Relaxed structures: AgCoO2

Hydrostatic pressure was applied to AgCoO2. The atoms and the lattice relaxed at each pressure.

AgCoO2 (P4/mmm), spin-polarized, not the ground state, unstable to distortion according to a learned potential, relaxed in PBE (VASP):
{"group": "P4/mmm", "cell": {"a": 3.073, "c": 4.875}, "sites": [["Ag", "1a", 0, 0, 0], ["Co", "1d", 0.5, 0.5, 0.5], ["O", "1b", 0, 0, 0.5], ["O", "1c", 0.5, 0.5, 0]]}

AgCoO2 (P4/mmm), at 4 GPa, spin-polarized, not the ground state, relaxed in PBE (VASP):
{"group": "P4/mmm", "cell": {"a": 3.078, "c": 4.688}, "sites": [["Ag", "1a", 0, 0, 0], ["Co", "1d", 0.5, 0.5, 0.5], ["O", "1b", 0, 0, 0.5], ["O", "1c", 0.5, 0.5, 0]]}

AgCoO2 (P4/mmm), at 8 GPa, spin-polarized, not the ground state, relaxed in PBE (VASP):
{"group": "P4/mmm", "cell": {"a": 3.072, "c": 4.588}, "sites": [["Ag", "1a", 0, 0, 0], ["Co", "1d", 0.5, 0.5, 0.5], ["O", "1b", 0, 0, 0.5], ["O", "1c", 0.5, 0.5, 0]]}

AgCoO2 (P4/mmm), at 16 GPa, spin-polarized, not the ground state, relaxed in PBE (VASP):
{"group": "P4/mmm", "cell": {"a": 3.049, "c": 4.47}, "sites": [["Ag", "1a", 0, 0, 0], ["Co", "1d", 0.5, 0.5, 0.5], ["O", "1b", 0, 0, 0.5], ["O", "1c", 0.5, 0.5, 0]]}
